Crystal record: Sr2Mn2Pb (Pbam)

The starting structure is that of Tm2Pd2Pb (P4/mbm), with Pd replaced by Mn, and Tm replaced by Sr.

Method
VASP relaxed the atoms and the lattice in PBE, with PBE PAW potentials (Mn_pv, Sr_sv, Pb_d), a 520 eV cutoff, Gaussian smearing of 0.1 eV and 4×4×3 k-points along the computed cell's own vectors. The spins are collinear and spin–orbit coupling is left out, so no moment has an orbital part. An atom's moment is the part within a sphere round it, so the atoms' moments needn't add up to the cell's. In a test, such moments on V to Ni lay typically 0.2 to 0.4 μB from measured ordered moments. In a test, a search of spin orders like the one below ended with antiparallel spins for three in four known antiferromagnets, and with parallel ones for seven in eight ferromagnets.

Computing times, on virtual CPUs of a shared Intel Xeon server
Method | k-points | Work | Runs | Total CPU time
PBE (VASP) | 4×4×3 | 1 cell of 20 atoms, relaxed | 13 | 16 h
A total includes any relaxation, mostly from another method's geometry, and further runs for band edges, spin states, other properties or references, whose cells and meshes can differ.

The atoms moved far, or the cell changed much in shape, as it relaxed. So its bonds may not be those of the starting structure. The PBE formation energy is against the pure elements, each relaxed by the same method, and has no fitted corrections. In a test on known compounds, such values lay typically 0.05 eV per atom from measured enthalpies, and over 0.18 in one case of ten.

Structure
The crystal is orthorhombic (Pbam). Its 20-atom cell in JSON:
{"lattice_angstrom": [[7.4283, 0.0, 0.0], [0.0, 7.554, 0.0], [0.0, 0.0, 10.2435]], "species": ["Mn", "Mn", "Mn", "Mn", "Mn", "Mn", "Mn", "Mn", "Sr", "Sr", "Sr", "Sr", "Sr", "Sr", "Sr", "Sr", "Pb", "Pb", "Pb", "Pb"], "fractional": [[0.8847, 0.3856, 0.0], [0.6153, 0.8856, 0.0], [0.3847, 0.1144, 0.0], [0.1153, 0.6144, 0.0], [0.8847, 0.3856, 0.5], [0.6153, 0.8856, 0.5], [0.3847, 0.1144, 0.5], [0.1153, 0.6144, 0.5], [0.3173, 0.8178, 0.25], [0.6827, 0.1822, 0.25], [0.1827, 0.3178, 0.25], [0.8173, 0.6822, 0.25], [0.3173, 0.8178, 0.75], [0.6827, 0.1822, 0.75], [0.1827, 0.3178, 0.75], [0.8173, 0.6822, 0.75], [0.5, 0.5, 0.0], [0.0, 0.0, 0.0], [0.5, 0.5, 0.5], [0.0, 0.0, 0.5]]}

Spin moments in μB, in the same order of atoms:
PBE: 3.67 3.67 −3.67 −3.67 −3.67 −3.67 3.67 3.67 0.00 0.00 0.00 0.00 0.00 0.00 0.00 0.00 0.00 0.00 0.00 0.00

Results
Net spin moment of the 20-atom cell: PBE gives 0.00 μB
Formation energy: PBE gives 0.240 eV/atom
Volume: PBE gives 28.74 Å³ per atom

In PBE the state given has antiparallel spins that cancel, and no gap or one of under 0.1 eV. Its spins started with sizes of 4 μB on Mn. The cell was doubled to hold this order. The crystal was first relaxed from a start with parallel spins, and two other patterns of signs were then tried at that geometry. The lower lay 75 meV per atom of Mn below the first state, so it was relaxed in its turn and is the one given. The first had parallel spins, with a net moment of 28.67 μB for this cell. An order that wasn't tried may lie lower. The relaxation kept the symmetry of the atoms and their starting spins. Any distortions of under 0.02 Å were then averaged out. The crystal started in the space group P4/mbm and ended in Pbam. That change may belong to this one state at 0 K, and need not be seen in a sample.

As the formation energy is positive, the crystal is unstable against its elements in this method.